Crystal record: CsBaBr3 (I4/mcm)

This crystal was derived from CsPbBr3 (I4/mcm) by replacing Pb by Ba.

Method
Structure relaxed by HSE06 in our DFT code. Relaxed separately: r2SCAN (our DFT code) and the machine-learned potential SevenNet-0+D3(BJ).

Computing times, on virtual CPUs of a shared AMD EPYC server
Method | k-points | One run
HSE06 (our DFT code) | 4×4×4 | 77 s on 4 CPUs
HSE06 (VASP) | 2×2×2 | not given
r2SCAN (our DFT code) | 4×4×4 | 63 s on 1 CPU
TPSS (VASP) | 4×4×4 | not given
SCAN+rVV10 (VASP) | 4×4×4 | not given
HISS (our DFT code) | 2×2×2 | 66 s on 1 CPU
SevenNet-0+D3(BJ) | n/a | under 1 s on 1 CPU
One run is the wall time to compute the 10-atom cell from scratch, at fixed geometry with those k-points, plus any analysis of its bands, orbitals and charges, which differs between methods. Semilocal runs correct the energies, forces and stresses of HSE06 (VASP) and HISS (our DFT code) for a coarse k-mesh, and a single run's time leaves them out.

A machine-learned potential finds that this structure, once disturbed, distorts and gains at least 7 meV per atom. The formation energy's elemental references include the Br2 molecule.

Properties
Band gap (eV): HSE06 gives 5.39, r2SCAN gives 4.89
Formation energy (eV/atom): HSE06 gives −2.268, r2SCAN gives −2.409, SevenNet-0+D3(BJ) gives −2.279
Volume per atom (Å³): HSE06 gives 46.81, r2SCAN gives 46.27, SevenNet-0+D3(BJ) gives 45.32
Harmonic-mean electron mass (m_e): r2SCAN gives 0.399
Highest TO phonon at Γ (cm⁻¹): SevenNet-0+D3(BJ) gives 137

In HSE06 the gap is direct; the valence edge is mainly Br p; the conduction edge is mainly Br s and Cs s. Local-orbital LDA in the program SIESTA disagrees on the volume per atom, giving 41.17 Å³.

Stability
At 0 K, PBEsol in our DFT code finds it unstable, with imaginary vibration at the zone centre (down to 27i cm⁻¹).

Structure
data_CsBaBr3
_symmetry_space_group_name_H-M 'I4/mcm'
_symmetry_Int_Tables_number 140
_cell_length_a 8.583
_cell_length_b 8.583
_cell_length_c 12.709
_cell_angle_alpha 90
_cell_angle_beta 90
_cell_angle_gamma 90
loop_
_atom_site_label
_atom_site_fract_x
_atom_site_fract_y
_atom_site_fract_z
Br1 0 0 0.25
Br2 0.3312 0.1688 0
Cs1 0 0.5 0.25
Ba1 0 0 0